Relaxed structures: HfNiAl5

In HfNiAl5, every Ni atom was replaced by Co or Cu. Each began in the structure of HfNiAl5, and the atoms and the lattice relaxed within its symmetry.

HfNiAl5 (P4/mmm), relaxed in LDA (GPAW):
{"group": "P4/mmm", "cell": {"a": 4.054, "c": 6.574}, "sites": [["Al", "1c", 0.5, 0.5, 0], ["Al", "4i", 0, 0.5, 0.3013], ["Hf", "1a", 0, 0, 0], ["Ni", "1b", 0, 0, 0.5]]}

HfNiAl5 (P4/mmm), relaxed in r2SCAN-L (VASP):
{"group": "P4/mmm", "cell": {"a": 4.091, "c": 6.619}, "sites": [["Al", "1c", 0.5, 0.5, 0], ["Al", "4i", 0, 0.5, 0.3008], ["Hf", "1a", 0, 0, 0], ["Ni", "1b", 0, 0, 0.5]]}

HfNiAl5 (P4/mmm), relaxed in MS2 (GPAW):
{"group": "P4/mmm", "cell": {"a": 4.099, "c": 6.621}, "sites": [["Al", "1c", 0.5, 0.5, 0], ["Al", "4i", 0, 0.5, 0.3011], ["Hf", "1a", 0, 0, 0], ["Ni", "1b", 0, 0, 0.5]]}

HfCuAl5 (P4/mmm), relaxed in LDA (GPAW):
{"group": "P4/mmm", "cell": {"a": 4.047, "c": 6.799}, "sites": [["Al", "1c", 0.5, 0.5, 0], ["Al", "4i", 0, 0.5, 0.2963], ["Cu", "1b", 0, 0, 0.5], ["Hf", "1a", 0, 0, 0]]}

HfCuAl5 (P4/mmm), relaxed in r2SCAN-L (VASP):
{"group": "P4/mmm", "cell": {"a": 4.091, "c": 6.825}, "sites": [["Al", "1c", 0.5, 0.5, 0], ["Al", "4i", 0, 0.5, 0.2956], ["Cu", "1b", 0, 0, 0.5], ["Hf", "1a", 0, 0, 0]]}

HfCuAl5 (P4/mmm), relaxed in MS2 (GPAW):
{"group": "P4/mmm", "cell": {"a": 4.122, "c": 6.752}, "sites": [["Al", "1c", 0.5, 0.5, 0], ["Al", "4i", 0, 0.5, 0.2959], ["Cu", "1b", 0, 0, 0.5], ["Hf", "1a", 0, 0, 0]]}
